Relaxed structures: BaSrTi2O6

One point defect at a time was put into BaSrTi2O6: Ti vacancy (site 2 of 2); Sr interstitial. The perfect cell has 30 atoms. Its lattice was held, and the atoms relaxed.

A neutral Ti vacancy (site 2 of 2) in BaSrTi2O6 (R3m), 30-atom cell, spin-polarized, relaxed in PBE (Quantum ESPRESSO):
29
Lattice="2.829 4.8999 0 2.829 -4.8999 0 0 0 -13.9522" pbc="T T T"
Ba 5.64 0.007 -13.868
O 4.099 -2.37 -13.721
Ti 2.768 1.666 -13.017
O 1.801 0.648 -11.7
O 4.072 0.912 -11.709
O 3.166 3.011 -11.7
Sr 2.809 -1.625 -11.476
Ba 2.755 1.673 -9.353
O 2.851 -2.935 -9.285
O 3.965 -1.006 -9.285
O 1.249 -0.724 -8.8
Ti 2.621 -1.516 -7.99
Sr 5.543 0.063 -6.927
O 1.491 2.402 -6.872
O 2.967 -0.003 -6.795
O 4.313 2.327 -6.795
Ti 2.758 1.671 -5.793
Ba 2.834 -1.639 -4.596
O 1.417 0.802 -4.602
O 2.84 3.267 -4.602
O 4.26 0.804 -4.428
Ti 5.636 0.009 -3.468
O 1.522 -0.882 -2.374
Sr 2.817 1.637 -2.411
O 2.988 -3.333 -2.241
O 4.377 -0.926 -2.241
Ti 2.783 -1.61 -1.219
O 2.811 0.061 -0.21
O 4.179 2.43 -0.21

A neutral Sr interstitial in BaSrTi2O6 (R3m), 30-atom cell, relaxed in PBE (Quantum ESPRESSO):
31
Lattice="2.829 4.8999 0 2.829 -4.8999 0 0 0 -13.9522" pbc="T T T"
O 1.704 -2.283 -13.777
Ti 3.11 1.795 -12.949
Sr 3.512 -1.239 -12.46
O 4.103 0.798 -11.588
O 2.743 3.155 -11.588
O 1.125 0.649 -11.332
Sr 2 -2.112 -10.579
Ti 5.444 -0.124 -10.234
O 3.83 -1.055 -9.394
Ba 2.457 1.418 -9.102
O 2.509 -3.561 -8.909
O 1 -0.947 -8.909
Ti 2.699 -1.708 -7.808
O 4.194 -2.455 -6.864
O 2.8 -0.04 -6.864
Sr 5.535 -0.071 -6.787
O 4.193 2.421 -6.746
Ti 2.79 1.611 -5.681
Ba 2.808 -1.646 -4.589
O 1.39 0.803 -4.583
O 4.215 0.801 -4.562
O 2.801 3.25 -4.562
Ti 0.001 0.001 -3.499
O 4.278 -0.797 -2.358
Sr 2.888 1.668 -2.408
O 2.832 -3.241 -2.295
O 1.438 -0.826 -2.295
Ti 2.933 -1.573 -1.375
O 3.024 0.221 -0.188
O 1.703 2.508 -0.188
Ba 0.278 0.161 -0.059
